Crystal record: Sr6V5O15 (P1)

The starting structure is that of Sr6Rh5O15 (R32), with Rh replaced by V.

VASP relaxed the atoms and the lattice in PBE+U, with PBE PAW potentials (O, V_pv, Sr_sv), a 520 eV cutoff, Gaussian smearing of 0.05 eV, U = 3.25 eV on V d and 3×3×3 k-points along the computed cell's own vectors. r2SCAN was run once at that geometry, with no U, from the same starting spins. The spins are collinear and spin–orbit coupling is left out, so no moment has an orbital part. An atom's moment is the part within a sphere round it, so the atoms' moments needn't add up to the cell's. In a test, such moments on V to Ni lay typically 0.2 to 0.4 μB from measured ordered moments. In a test, a search of spin orders like the one below ended with antiparallel spins for three in four known antiferromagnets, and with parallel ones for seven in eight ferromagnets.

Computing times, on virtual CPUs of a shared Intel Xeon server
Method | k-points | Work | Runs | Total CPU time
PBE+U (VASP) | 3×3×3 | 1 cell of 26 atoms, relaxed | 44 | 23 h
r2SCAN (VASP) | 3×3×3 | 1 cell of 26 atoms, fixed geometry | 1 | 79 min
A total includes any relaxation, mostly from another method's geometry, and further runs for band edges, spin states, other properties or references, whose cells and meshes can differ.

The PBE+U formation energy is against the pure elements, each relaxed by the same method but with no U on V. It includes the fitted corrections of Wang et al. (2021) that the Materials Project uses: −0.687 eV for each O and −1.700 eV for each V. In a test on known compounds, such values lay typically 0.05 eV per atom from measured enthalpies, and over 0.18 in one case of ten. It doesn't show whether the crystal is stable against other compounds.

The crystal is triclinic (P1). Its 26-atom cell in extended XYZ format, in Å:
26
Lattice="4.9387 2.8591 4.3124 -4.9045 2.83 4.2926 -0.0081 -5.7083 4.3152" pbc="T T T"
O 1.089 1.104 5.086
O -1.424 0.317 5.129
O 0.426 -1.486 4.991
O 1.105 -1.004 7.742
O 0.336 1.511 7.797
O -1.437 -0.504 7.89
O 3.368 -2.82 8.568
O -4.092 1.5 4.3
O -4.16 -1.545 8.576
O -0.883 -1.308 2.473
O 1.584 -0.125 2.555
O 1.505 0.102 10.343
O -0.634 -1.423 10.445
O -0.875 1.251 10.344
O -0.652 1.365 2.566
V -0.009 -0.031 11.65
V 0.005 -0.03 1.257
V -0.068 0.024 9.011
V 0.08 -0.063 3.852
V 0.065 0.073 6.444
Sr 3.388 0.216 4.345
Sr 3.346 -0.144 8.601
Sr -1.767 2.759 4.395
Sr 1.767 3.032 6.478
Sr 1.704 -3.019 6.463
Sr -3.441 -0.055 6.486

Spin moments in μB, in the same order of atoms:
PBE+U: −0.01 −0.02 −0.04 −0.02 −0.01 −0.04 −0.01 −0.01 −0.02 −0.01 0.00 −0.02 −0.02 −0.01 −0.02 1.25 1.56 1.18 1.16 1.64 0.00 0.00 0.00 0.00 0.00 0.00
r2SCAN: 0.00 −0.01 −0.03 −0.02 0.01 −0.04 0.00 −0.01 −0.02 0.00 0.00 −0.02 −0.01 0.00 −0.02 1.29 1.44 1.20 1.20 1.48 0.00 0.00 0.00 0.00 0.00 0.00

Net spin moment of the 26-atom cell: PBE+U gives 7.00 μB, r2SCAN gives 7.00 μB
Formation energy: PBE+U gives −2.888 eV/atom
Volume: PBE+U gives 13.94 Å³ per atom

In PBE+U the state given has parallel spins, and a gap at the computed k-points. Its spins started with sizes of 3 μB on V. The crystal was first relaxed from a start with parallel spins, and two other patterns of signs were then tried at that geometry. The first state was taken further. The nearest other had antiparallel spins that don't cancel, with a net moment of 3.00 μB for this cell, and lay 90 meV per atom of V above it. An order that wasn't tried may lie lower. While the symmetry was kept, the lowest of these states had partly filled d levels and no gap. So it was relaxed again with no symmetry, which lets the d orbitals fill otherwise. That lowered it by 42 meV per atom, and gave the structure and values here. The orders weren't compared again. Any distortions of under 0.02 Å were then averaged out. The crystal started in the space group R32 and ended in P1. That change may belong to this one state at 0 K, and need not be seen in a sample.